Trigonal InSnSb2 from first principles

The starting structure is a calculated one from the Alexandria database (agm001940766).

Our DFT code relaxed the cell in r2SCAN, with our DFT code's soft PAW datasets, plane waves to 500 eV, Gaussian smearing of 0.1 eV. A copy was also relaxed with the hybrid HSE06 (our DFT code) and PBEsol (our DFT code).

Computing times, on virtual CPUs of a shared AMD EPYC server
Method | k-points | One run
r2SCAN (our DFT code) | 10×10×10 | 61 s on 1 CPU
r2SCAN (VASP) | 10×10×10 | not given
PBEsol (our DFT code) | 10×10×10 | 36 s on 1 CPU
OFR2 (VASP) | 10×10×10 | not given
LAK (VASP) | 10×10×10 | not given
HSE06 (our DFT code) | 8×8×8 | 28 s on 6 CPUs
HISS (our DFT code) | 8×8×8 | 40 s on 6 CPUs
RPA@r2SCAN (VASP) | n/a | not given
One run is the wall time to compute the 4-atom cell from scratch, at fixed geometry with those k-points, plus any analysis of its bands, orbitals and charges, which differs between methods. The RPA's time for a cell covers about twenty starts of its program, on the primitive cell and several k-meshes, which count as one run.

HSE06 tends to make a metal's bands too wide and its moments too large, so a GGA is often nearer to measurement. The density of states is a broadened average over interpolated bands, and can be 20% or more from the value at the Fermi level itself.

Formation energy (eV/atom): r2SCAN gives −0.017, HSE06 gives 0.009, PBEsol gives −0.020
Volume per atom (Å³): r2SCAN gives 28.55, HSE06 gives 28.25, PBEsol gives 27.84
Bulk modulus (GPa): HSE06 gives 58, PBEsol gives 58
Density of states at E_F (states/eV per atom): r2SCAN gives 0.49, HSE06 gives 0.41, PBEsol gives 0.51
Shear modulus (GPa): HSE06 gives 24, PBEsol gives 22
Debye temperature from elasticity (K): HSE06 gives 201, PBEsol gives 193

It has no band gap in r2SCAN. It has none in HSE06 or HISS either. With 13×13×13 k-points in place of 10×10×10, r2SCAN gives a density of states at E_F of 0.53 states/eV per atom. LAK in the program VASP disagrees on the volume per atom, giving 30.80 Å³.

At 0 K, r2SCAN finds no imaginary vibration at the zone centre, though the machine-learned potential PET-OMat-S finds a vibration that is very soft or unstable. The RPA's numerical error is about 5 meV per atom in a crystal with a clear gap and 15 in one without, or at times three times that, so it doesn't resolve smaller differences. In RPA@r2SCAN (VASP), at the r2SCAN geometry, this crystal's formation energy from the elements is −0.003 eV/atom.

data_InSnSb2
_symmetry_space_group_name_H-M 'R-3m'
_symmetry_Int_Tables_number 166
_cell_length_a 4.311
_cell_length_b 4.311
_cell_length_c 21.294
_cell_angle_alpha 90
_cell_angle_beta 90
_cell_angle_gamma 120
loop_
_atom_site_label
_atom_site_fract_x
_atom_site_fract_y
_atom_site_fract_z
In1 0 0 0
Sn1 0 0 0.5
Sb1 0 0 0.2501